Relaxed structures: TiNiS2

Films of TiNiS2 with (010) faces were cut to different thicknesses. Each has the bulk's composition, and bare surfaces. Indices refer to the conventional cell of the ordered crystal (Imm2). The in-plane lattice was held at the bulk's, and all atoms relaxed.

The (010) surface of TiNiS2 (Imm2), 5.6 Å film, relaxed in PBEsol (VASP):
8
Lattice="3.3001 0 0 0 6.169 0 0 0 17.9283" pbc="T T F"
S 1.65 0.924 6.3
Ti 1.65 2.87 7.53
Ni 0 0.269 7.701
S 0 2.141 8.964
S 1.65 5.156 8.964
Ni 0 0.269 10.227
Ti 1.65 2.87 10.399
S 1.65 0.924 11.628

The (010) surface of TiNiS2 (Imm2), 11.2 Å film, relaxed in PBEsol (VASP):
16
Lattice="3.3001 0 0 0 6.169 0 0 0 23.5475" pbc="T T F"
S 1.65 0.893 5.767
Ni 0 5.99 6.836
Ti 1.65 1.45 7.952
S 1.65 4.976 8.08
Ni 0 6.09 9.339
S 0 2.208 9.437
Ti 1.65 3.959 10.269
S 0 5.279 11.36
S 1.65 2.194 12.187
Ti 0 0.874 13.278
S 1.65 5.292 14.11
Ni 1.65 3.006 14.208
S 0 1.892 15.467
Ti 0 4.535 15.595
Ni 1.65 2.905 16.711
S 0 3.978 17.78

The (010) surface of TiNiS2 (Imm2), 16.9 Å film, relaxed in PBEsol (VASP):
24
Lattice="3.3001 0 0 0 6.169 0 0 0 29.1668" pbc="T T F"
S 1.65 0.971 6.364
Ti 1.65 2.809 7.674
Ni 0 0.433 7.841
S 1.65 5.115 8.747
S 0 2.209 9.158
Ni 0 5.579 10.306
Ti 1.65 3.412 10.511
S 1.65 1.017 11.455
S 0 4.193 12.051
Ti 0 0.325 13.08
Ni 1.65 2.501 13.079
S 0 2.178 14.583
S 1.65 5.467 14.583
Ti 0 0.325 16.087
Ni 1.65 2.501 16.088
S 0 4.193 17.115
S 1.65 1.017 17.711
Ti 1.65 3.412 18.656
Ni 0 5.579 18.86
S 0 2.209 20.008
S 1.65 5.115 20.42
Ni 0 0.433 21.326
Ti 1.65 2.809 21.493
S 1.65 0.971 22.803
